Relaxed structures: CoPt3

A uniaxial stress strained CoPt3 along [001]. Positive strain is tensile. The atoms and the rest of the lattice relaxed, so that the only stress is the imposed one.

CoPt3 (Pm-3m), -1% uniaxial strain along [001], spin-polarized, relaxed in PBEsol (VASP):
{"group": "P4/mmm", "cell": {"a": 3.843, "c": 3.79}, "sites": [["Co", "1a", 0, 0, 0], ["Pt", "1c", 0.5, 0.5, 0], ["Pt", "2e", 0, 0.5, 0.5]]}

CoPt3 (Pm-3m), -0.5% uniaxial strain along [001], spin-polarized, relaxed in PBEsol (VASP):
{"group": "P4/mmm", "cell": {"a": 3.835, "c": 3.809}, "sites": [["Co", "1a", 0, 0, 0], ["Pt", "1c", 0.5, 0.5, 0], ["Pt", "2e", 0, 0.5, 0.5]]}

CoPt3 (Pm-3m), +0.5% uniaxial strain along [001], spin-polarized, relaxed in PBEsol (VASP):
{"group": "P4/mmm", "cell": {"a": 3.822, "c": 3.847}, "sites": [["Co", "1a", 0, 0, 0], ["Pt", "1c", 0.5, 0.5, 0], ["Pt", "2e", 0, 0.5, 0.5]]}

CoPt3 (Pm-3m), +1% uniaxial strain along [001], spin-polarized, relaxed in PBEsol (VASP):
{"group": "P4/mmm", "cell": {"a": 3.815, "c": 3.866}, "sites": [["Co", "1a", 0, 0, 0], ["Pt", "1c", 0.5, 0.5, 0], ["Pt", "2e", 0, 0.5, 0.5]]}

CoPt3 (Pm-3m), +1% uniaxial strain along [001], other dimensions held, spin-polarized, relaxed in PBEsol (VASP):
{"group": "P4/mmm", "cell": {"a": 3.828, "c": 3.866}, "sites": [["Co", "1a", 0, 0, 0], ["Pt", "1c", 0.5, 0.5, 0], ["Pt", "2e", 0, 0.5, 0.5]]}
